Relaxed structures: SnSSe

Biaxial strain was applied to SnSSe in the (0001) plane. Positive strain is tensile. Indices refer to the conventional cell of the ordered crystal (P-3m1). The atoms and the rest of the lattice relaxed, so that the only stress is the imposed one.

SnSSe (P-3m1), +0.5% biaxial strain in the (0001) plane, relaxed in PBE+D3(BJ):
{"group": "P-3m1", "cell": {"a": 3.773, "c": 11.751}, "sites": [["S", "2d", "1/3", "2/3", 0.3843], ["Se", "2d", "1/3", "2/3", 0.8759], ["Sn", "2c", 0, 0, 0.261]]}

SnSSe (P-3m1), +1% biaxial strain in the (0001) plane, relaxed in PBE+D3(BJ):
{"group": "P-3m1", "cell": {"a": 3.792, "c": 11.687}, "sites": [["S", "2d", "1/3", "2/3", 0.3846], ["Se", "2d", "1/3", "2/3", 0.8759], ["Sn", "2c", 0, 0, 0.2612]]}

SnSSe (P-3m1), +1.5% biaxial strain in the (0001) plane, relaxed in PBE+D3(BJ):
{"group": "P-3m1", "cell": {"a": 3.811, "c": 11.621}, "sites": [["S", "2d", "1/3", "2/3", 0.385], ["Se", "2d", "1/3", "2/3", 0.876], ["Sn", "2c", 0, 0, 0.2614]]}

SnSSe (P-3m1), +1.5% biaxial strain in the (0001) plane, other dimensions held, relaxed in PBE+D3(BJ):
{"group": "P-3m1", "cell": {"a": 3.811, "c": 11.812}, "sites": [["S", "2d", "1/3", "2/3", 0.383], ["Se", "2d", "1/3", "2/3", 0.8742], ["Sn", "2c", 0, 0, 0.2611]]}
